Relaxed structures: SiSn

In SiSn, one Sn atom in 18 (site 4 of 6) was replaced by Mg or As. All runs used one cell of 36 atoms, in which the atoms and the lattice relaxed.

SiSn (P3m1), relaxed in PBEsol (VASP):
{"group": "P3m1", "cell": {"a": 4.206, "c": 21.006}, "sites": [["Si", "1b", "1/3", "2/3", 0.2033], ["Si", "1b", "1/3", "2/3", 0.5138], ["Si", "1b", "1/3", "2/3", 0.6268], ["Si", "1b", "1/3", "2/3", 0.8458], ["Si", "1c", "2/3", "1/3", 0.3697], ["Si", "1c", "2/3", "1/3", 0.4826], ["Sn", "1b", "1/3", "2/3", 0.3275], ["Sn", "1b", "1/3", "2/3", 0.9686], ["Sn", "1c", "2/3", "1/3", 0.0278], ["Sn", "1c", "2/3", "1/3", 0.1616], ["Sn", "1c", "2/3", "1/3", 0.6688], ["Sn", "1c", "2/3", "1/3", 0.8036]]}

Mg substituting for Sn (site 4 of 6) in SiSn (P3m1), 1 in 18, relaxed in PBEsol (VASP):
{"group": "P31m", "cell": {"a": 7.246, "c": 21.223}, "sites": [["Mg", "1a", 0, 0, 0.3274], ["Si", "1a", 0, 0, 0.5173], ["Si", "1a", 0, 0, 0.6291], ["Si", "2b", "1/3", "2/3", 0.5191], ["Si", "2b", "1/3", "2/3", 0.6307], ["Si", "3c", 0, 0.6636, 0.4851], ["Si", "3c", 0, 0.6681, 0.1538], ["Si", "3c", 0, 0.6689, 0.7959], ["Si", "3c", 0, 0.6708, 0.3742], ["Sn", "1a", 0, 0, 0.1973], ["Sn", "1a", 0, 0, 0.8404], ["Sn", "1a", 0, 0, 0.9734], ["Sn", "2b", "1/3", "2/3", 0.1976], ["Sn", "2b", "1/3", "2/3", 0.3326], ["Sn", "2b", "1/3", "2/3", 0.8367], ["Sn", "2b", "1/3", "2/3", 0.9688], ["Sn", "3c", 0, 0.6608, 0.0325], ["Sn", "3c", 0, 0.6682, 0.6731]]}

As substituting for Sn (site 4 of 6) in SiSn (P3m1), 1 in 18, relaxed in PBEsol (VASP):
{"group": "P31m", "cell": {"a": 7.266, "c": 20.902}, "sites": [["As", "1a", 0, 0, 0.6673], ["Si", "1a", 0, 0, 0.3692], ["Si", "1a", 0, 0, 0.4824], ["Si", "2b", "1/3", "2/3", 0.3724], ["Si", "2b", "1/3", "2/3", 0.4862], ["Si", "3c", 0, 0.319, 0.6274], ["Si", "3c", 0, 0.3292, 0.5144], ["Si", "3c", 0, 0.3327, 0.8439], ["Si", "3c", 0, 0.3352, 0.2038], ["Sn", "1a", 0, 0, 0.0292], ["Sn", "1a", 0, 0, 0.1635], ["Sn", "1a", 0, 0, 0.7998], ["Sn", "2b", "1/3", "2/3", 0.0262], ["Sn", "2b", "1/3", "2/3", 0.1608], ["Sn", "2b", "1/3", "2/3", 0.6679], ["Sn", "2b", "1/3", "2/3", 0.8025], ["Sn", "3c", 0, 0.3299, 0.9674], ["Sn", "3c", 0, 0.3353, 0.3288]]}
